Orthorhombic FePdB2 from first principles

This crystal was modelled from FeNiB2 (Imma; itself made from FeB by substitution) by replacing Ni by Pd.

Method
PBEsol: plane-wave DFT (VASP), gave the structure
PET-OMat-S: machine-learned potential, relaxed for itself

Computing times, on virtual CPUs of a shared server
Method | k-points | One run
PBEsol (VASP) | 13×13×13 | 3.6 min on 8 CPUs
PET-OMat-S | n/a | under 1 s on 1 CPU
One run is the wall time to compute the 8-atom cell from scratch, at fixed geometry with those k-points, plus any analysis of its bands, orbitals and charges, which differs between methods.

The density of states is a broadened average over interpolated bands, and can be 20% or more from the value at the Fermi level itself. The spins were started parallel, and another order may lie lower.

Properties
Property | Method and value
Formation energy (eV/atom) | PBEsol gives −0.186, PET-OMat-S gives −0.089
Spin moment per atom (μB) | PBEsol gives 0.19
Volume per atom (Å³) | PBEsol gives 8.91, PET-OMat-S gives 9.23
Bulk modulus (GPa) | PET-OMat-S gives 242
Density of states at E_F (states/eV per atom) | PBEsol gives 0.50

It has no band gap in PBEsol, and the states at the Fermi level are mainly Fe d.

Stability
At 0 K, PET-OMat-S finds no imaginary vibration in a supercell of 32 atoms.

Structure
The crystal is orthorhombic (Imma). Its primitive cell in extended XYZ format, in Å:
8
Lattice="0 -2.9895 0 -3.1615 0 0 1.5808 -1.4948 -7.5406" pbc="T T T"
B -1.581 -2.242 -0.597
B -1.581 -3.737 -4.211
B 0 -2.242 -6.944
B 0 -0.747 -3.33
Fe 0 -2.242 -4.777
Fe -1.581 -2.242 -2.764
Pd 0 -0.747 -1.169
Pd -1.581 -3.737 -6.371